Relaxed structures: Zn5S4Te

In Zn5S4Te, a fraction x of the Zn atoms was replaced by Mg. Every composition used one cell of 10 atoms with 5 of these sites, and the atoms and the lattice relaxed.

Zn5S4Te (I-4), relaxed in AM05 (VASP):
{"group": "I-4", "cell": {"a": 8.713, "c": 5.518}, "sites": [["S", "8g", 0.0987, 0.1942, 0.7487], ["Te", "2c", 0, 0.5, 0.25], ["Zn", "2a", 0, 0, 0], ["Zn", "8g", 0.1091, 0.7138, 0.5254]]}

Zn5S4Te (I-4), relaxed in LDA (CP2K):
{"group": "I-4", "cell": {"a": 8.611, "c": 5.449}, "sites": [["S", "8g", 0.0988, 0.1938, 0.7486], ["Te", "2c", 0, 0.5, 0.25], ["Zn", "2a", 0, 0, 0], ["Zn", "8g", 0.1094, 0.7143, 0.5267]]}

MgZn4S4Te (P1), relaxed in PBEsol (our DFT code):
10
Lattice="-4.3683 4.3494 2.7616 4.3692 -4.3735 2.8009 4.4107 4.4159 -2.7995" pbc="T T T"
S 5.261 2.722 -1.386
Zn 3.477 1.892 -0.14
Zn 0.04 8.751 -0.032
Zn 1.89 5.374 0.107
S -0.935 1.67 1.34
S 2.766 3.588 1.31
Te 4.354 0.044 1.446
Mg 1.009 2.452 2.582
Zn 2.481 -0.955 2.931
S 1.737 0.812 4.248

MgZn4S4Te (P1), relaxed in LDA (CP2K):
10
Lattice="-4.3379 4.3157 2.7386 4.3393 -4.3415 2.7814 4.3807 4.3843 -2.7792" pbc="T T T"
S 5.226 2.702 -1.378
Zn 3.455 1.881 -0.147
Zn 0.042 8.681 -0.035
Zn 1.884 5.338 0.109
S -0.94 1.648 1.319
S 2.76 3.565 1.289
Te 4.32 0.054 1.444
Mg 0.996 2.441 2.568
Zn 2.457 -0.955 2.909
S 1.731 0.794 4.225

Mg3Zn2S4Te (P1), relaxed in PBEsol (our DFT code):
10
Lattice="-4.4308 4.4488 2.8201 4.4571 -4.4486 2.8614 4.5026 4.5204 -2.8198" pbc="T T T"
S 5.401 2.79 -1.511
Mg 3.516 2.006 -0.166
Zn 1.978 5.472 0.135
S -0.866 1.638 1.439
S 2.812 3.731 1.444
Te 4.521 0.084 1.511
Mg 1.025 2.554 2.688
Zn 4.513 4.516 2.858
Mg 2.516 -1.022 3.017
S 1.715 0.869 4.335

Mg3Zn2S4Te (P1), relaxed in AM05 (VASP):
10
Lattice="-4.4489 4.465 2.8303 4.4743 -4.4646 2.8698 4.5156 4.5313 -2.8297" pbc="T T T"
S 5.416 2.794 -1.514
Mg 3.527 2.01 -0.163
Zn 1.98 5.486 0.133
S -0.869 1.647 1.442
S 2.816 3.739 1.448
Te 4.536 0.081 1.513
Mg 1.025 2.561 2.7
Zn 4.526 4.527 2.866
Mg 2.527 -1.024 3.024
S 1.722 0.87 4.347

Mg3Zn2S4Te (P1), relaxed in LDA (CP2K):
10
Lattice="-4.4137 4.4298 2.8037 4.4421 -4.4267 2.8434 4.4866 4.4996 -2.7988" pbc="T T T"
S 5.384 2.775 -1.518
Mg 3.511 1.987 -0.157
Zn 1.989 5.452 0.146
S -0.871 1.614 1.424
S 2.808 3.725 1.439
Te 4.517 0.088 1.518
Mg 1.008 2.556 2.671
Zn 4.496 4.492 2.843
Mg 2.507 -1.009 2.995
S 1.697 0.869 4.315

Mg4ZnS4Te (I-4), relaxed in PBEsol (our DFT code):
{"group": "I-4", "cell": {"a": 9.067, "c": 5.735}, "sites": [["Mg", "8g", 0.1117, 0.7191, 0.528], ["S", "8g", 0.0945, 0.1875, 0.7601], ["Te", "2c", 0, 0.5, 0.25], ["Zn", "2a", 0, 0, 0]]}

Mg4ZnS4Te (I-4), relaxed in LDA (CP2K):
{"group": "I-4", "cell": {"a": 9.046, "c": 5.702}, "sites": [["Mg", "8g", 0.1104, 0.7192, 0.5284], ["S", "8g", 0.0949, 0.1863, 0.762], ["Te", "2c", 0, 0.5, 0.25], ["Zn", "2a", 0, 0, 0]]}

Mg5S4Te (I-4), relaxed in AM05 (VASP):
{"group": "I-4", "cell": {"a": 9.181, "c": 5.833}, "sites": [["Mg", "2a", 0, 0, 0], ["Mg", "8g", 0.1103, 0.7159, 0.5281], ["S", "8g", 0.0985, 0.1933, 0.7493], ["Te", "2c", 0, 0.5, 0.25]]}
